Relaxed structures: EuB6

Films of EuB6 with (110) faces were cut to different thicknesses. Each has the bulk's composition, and bare surfaces. The in-plane lattice was held at the bulk's, and all atoms relaxed.

The (110) surface of EuB6 (Pm-3m), 5.8 Å film, spin-polarized, relaxed in PBEsol:
14
Lattice="4.1265 0 0 0 5.8358 0 0 0 17.6644" pbc="T T F"
B 2.063 0.833 6.509
B 2.063 5.003 6.509
B 0.817 0 7.354
B 3.31 0 7.354
Eu 0 2.918 7.435
B 2.063 0.843 8.265
B 2.063 4.993 8.265
B 2.063 2.075 9.399
B 2.063 3.761 9.399
Eu 0 0 10.23
B 0.817 2.918 10.31
B 3.31 2.918 10.31
B 2.063 2.085 11.155
B 2.063 3.75 11.155

The (110) surface of EuB6 (Pm-3m), 8.8 Å film, spin-polarized, relaxed in PBEsol:
21
Lattice="4.1265 0 0 0 5.8358 0 0 0 20.5823" pbc="T T F"
B 2.063 0.831 6.506
B 2.063 5.005 6.506
B 0.817 0 7.348
B 3.31 0 7.348
Eu 0 2.918 7.424
B 2.063 0.847 8.267
B 2.063 4.989 8.267
B 2.063 2.048 9.419
B 2.063 3.788 9.419
Eu 0 0 10.291
B 0.829 2.918 10.291
B 3.297 2.918 10.291
B 2.063 2.048 11.164
B 2.063 3.788 11.164
B 2.063 0.847 12.315
B 2.063 4.989 12.315
B 0.817 0 13.234
B 3.31 0 13.234
Eu 0 2.918 13.158
B 2.063 0.831 14.076
B 2.063 5.005 14.076

The (110) surface of EuB6 (Pm-3m), 11.7 Å film, spin-polarized, relaxed in PBEsol:
28
Lattice="4.1265 0 0 0 5.8358 0 0 0 23.5001" pbc="T T F"
B 2.063 0.831 6.505
B 2.063 5.005 6.505
B 0.816 0 7.343
B 3.31 0 7.343
Eu 0 2.918 7.443
B 2.063 0.847 8.266
B 2.063 4.989 8.266
B 2.063 2.048 9.416
B 2.063 3.788 9.416
Eu 0 0 10.289
B 0.829 2.918 10.288
B 3.298 2.918 10.288
B 2.063 2.044 11.162
B 2.063 3.792 11.162
B 2.063 0.874 12.338
B 2.063 4.962 12.338
B 0.829 0 13.212
B 3.298 0 13.212
Eu 0 2.918 13.211
B 2.063 0.87 14.084
B 2.063 4.965 14.084
B 2.063 2.071 15.234
B 2.063 3.765 15.234
Eu 0 0 16.057
B 0.816 2.918 16.157
B 3.31 2.918 16.157
B 2.063 2.087 16.995
B 2.063 3.749 16.995

The (110) surface of EuB6 (Pm-3m), 14.6 Å film, spin-polarized, relaxed in PBEsol:
35
Lattice="4.1265 0 0 0 5.8358 0 0 0 26.418" pbc="T T F"
B 2.063 0.831 6.505
B 2.063 5.005 6.505
B 0.816 0 7.344
B 3.31 0 7.344
Eu 0 2.918 7.443
B 2.063 0.847 8.267
B 2.063 4.989 8.267
B 2.063 2.048 9.416
B 2.063 3.788 9.416
Eu 0 0 10.3
B 0.829 2.918 10.287
B 3.298 2.918 10.287
B 2.063 2.044 11.162
B 2.063 3.792 11.162
B 2.063 0.874 12.336
B 2.063 4.962 12.336
B 0.828 0 13.209
B 3.298 0 13.209
Eu 0 2.918 13.209
B 2.063 0.874 14.082
B 2.063 4.962 14.082
B 2.063 2.044 15.256
B 2.063 3.792 15.256
Eu 0 0 16.118
B 0.829 2.918 16.131
B 3.298 2.918 16.131
B 2.063 2.048 17.002
B 2.063 3.788 17.002
B 2.063 0.847 18.151
B 2.063 4.989 18.151
Eu 0 2.918 18.975
B 0.816 0 19.074
B 3.31 0 19.074
B 2.063 0.831 19.913
B 2.063 5.005 19.913
